Relaxed structures: Sn5Ge2Si3

In Sn5Ge2Si3, every Sn atom was replaced by C or Pb. Each began in the structure of Sn5Ge2Si3, and the atoms and the lattice relaxed within its symmetry.

Sn5Ge2Si3 (Imm2), relaxed in LDA (CP2K):
{"group": "Imm2", "cell": {"a": 4.188, "b": 4.208, "c": 29.778}, "sites": [["Ge", "2a", 0, 0, 0.3048], ["Ge", "2b", 0, 0.5, 0.7599], ["Si", "2a", 0, 0, 0.4872], ["Si", "2a", 0, 0, 0.9055], ["Si", "2b", 0, 0.5, 0.9462], ["Sn", "2a", 0, 0, 0.0943], ["Sn", "2a", 0, 0, 0.709], ["Sn", "2b", 0, 0.5, 0.1511], ["Sn", "2b", 0, 0.5, 0.3558], ["Sn", "2b", 0, 0.5, 0.5363]]}

C5Ge2Si3 (Imm2), unstable to distortion according to a learned potential, relaxed in r2SCAN (our DFT code) (doubtful):
{"group": "Imm2", "cell": {"a": 2.684, "b": 3.028, "c": 30.414}, "sites": [["C", "2a", 0, 0, 0.1275], ["C", "2a", 0, 0, 0.3709], ["C", "2a", 0, 0, 0.5686], ["C", "2b", 0, 0.5, 0.0963], ["C", "2b", 0, 0.5, 0.6535], ["Ge", "2a", 0, 0, 0.6986], ["Ge", "2b", 0, 0.5, 0.3285], ["Si", "2a", 0, 0, 0.9671], ["Si", "2b", 0, 0.5, 0.5307], ["Si", "2b", 0, 0.5, 0.9083]]}

C5Ge2Si3 (Imm2), unstable to distortion according to a learned potential, relaxed in PBEsol (our DFT code):
{"group": "Imm2", "cell": {"a": 2.67, "b": 2.928, "c": 30.27}, "sites": [["C", "2a", 0, 0, 0.0995], ["C", "2a", 0, 0, 0.6565], ["C", "2b", 0, 0.5, 0.1305], ["C", "2b", 0, 0.5, 0.3645], ["C", "2b", 0, 0.5, 0.5721], ["Ge", "2a", 0, 0, 0.3209], ["Ge", "2b", 0, 0.5, 0.7044], ["Si", "2a", 0, 0, 0.5325], ["Si", "2a", 0, 0, 0.9024], ["Si", "2b", 0, 0.5, 0.9667]]}

C5Ge2Si3 (Imm2), unstable to distortion according to a learned potential, relaxed in LDA (CP2K):
{"group": "Imm2", "cell": {"a": 2.655, "b": 2.958, "c": 29.526}, "sites": [["C", "2a", 0, 0, 0.099], ["C", "2a", 0, 0, 0.6571], ["C", "2b", 0, 0.5, 0.1305], ["C", "2b", 0, 0.5, 0.3657], ["C", "2b", 0, 0.5, 0.5709], ["Ge", "2a", 0, 0, 0.3225], ["Ge", "2b", 0, 0.5, 0.7035], ["Si", "2a", 0, 0, 0.5313], ["Si", "2a", 0, 0, 0.9041], ["Si", "2b", 0, 0.5, 0.9657]]}

Pb5Ge2Si3 (Imm2), unstable to distortion according to a learned potential, relaxed in PBEsol (our DFT code):
{"group": "Imm2", "cell": {"a": 3.79, "b": 4.061, "c": 38.227}, "sites": [["Ge", "2a", 0, 0, 0.773], ["Ge", "2b", 0, 0.5, 0.3111], ["Pb", "2a", 0, 0, 0.1547], ["Pb", "2a", 0, 0, 0.3577], ["Pb", "2a", 0, 0, 0.5202], ["Pb", "2b", 0, 0.5, 0.0877], ["Pb", "2b", 0, 0.5, 0.7238], ["Si", "2a", 0, 0, 0.9397], ["Si", "2b", 0, 0.5, 0.4753], ["Si", "2b", 0, 0.5, 0.9069]]}

Pb5Ge2Si3 (Imm2), unstable to distortion according to a learned potential, relaxed in LDA (CP2K):
{"group": "Imm2", "cell": {"a": 3.764, "b": 4.007, "c": 37.039}, "sites": [["Ge", "2a", 0, 0, 0.3111], ["Ge", "2b", 0, 0.5, 0.7727], ["Pb", "2a", 0, 0, 0.0874], ["Pb", "2a", 0, 0, 0.7236], ["Pb", "2b", 0, 0.5, 0.1547], ["Pb", "2b", 0, 0.5, 0.3571], ["Pb", "2b", 0, 0.5, 0.5209], ["Si", "2a", 0, 0, 0.4764], ["Si", "2a", 0, 0, 0.906], ["Si", "2b", 0, 0.5, 0.94]]}

Pb5Ge2Si3 (Imm2), held on the lattice of Sn5Ge2Si3, relaxed in r2SCAN (our DFT code):
{"group": "Imm2", "cell": {"a": 4.253, "b": 4.276, "c": 30.466}, "sites": [["Ge", "2a", 0, 0, 0.3076], ["Ge", "2b", 0, 0.5, 0.7668], ["Pb", "2a", 0, 0, 0.0909], ["Pb", "2a", 0, 0, 0.7151], ["Pb", "2b", 0, 0.5, 0.1522], ["Pb", "2b", 0, 0.5, 0.3589], ["Pb", "2b", 0, 0.5, 0.528], ["Si", "2a", 0, 0, 0.4792], ["Si", "2a", 0, 0, 0.908], ["Si", "2b", 0, 0.5, 0.9434]]}

Pb5Ge2Si3 (Imm2), held on the lattice of Sn5Ge2Si3, relaxed in PBEsol (our DFT code):
{"group": "Imm2", "cell": {"a": 4.228, "b": 4.279, "c": 30.325}, "sites": [["Ge", "2a", 0, 0, 0.3083], ["Ge", "2b", 0, 0.5, 0.7674], ["Pb", "2a", 0, 0, 0.0902], ["Pb", "2a", 0, 0, 0.7156], ["Pb", "2b", 0, 0.5, 0.1521], ["Pb", "2b", 0, 0.5, 0.3596], ["Pb", "2b", 0, 0.5, 0.5266], ["Si", "2a", 0, 0, 0.4781], ["Si", "2a", 0, 0, 0.9089], ["Si", "2b", 0, 0.5, 0.943]]}

Pb5Ge2Si3 (Imm2), held on the lattice of Sn5Ge2Si3, relaxed in LDA (CP2K):
{"group": "Imm2", "cell": {"a": 4.189, "b": 4.209, "c": 29.767}, "sites": [["Ge", "2a", 0, 0, 0.764], ["Ge", "2b", 0, 0.5, 0.3064], ["Pb", "2a", 0, 0, 0.1515], ["Pb", "2a", 0, 0, 0.3576], ["Pb", "2a", 0, 0, 0.5315], ["Pb", "2b", 0, 0.5, 0.0925], ["Pb", "2b", 0, 0.5, 0.7126], ["Si", "2a", 0, 0, 0.9445], ["Si", "2b", 0, 0.5, 0.4822], ["Si", "2b", 0, 0.5, 0.9072]]}
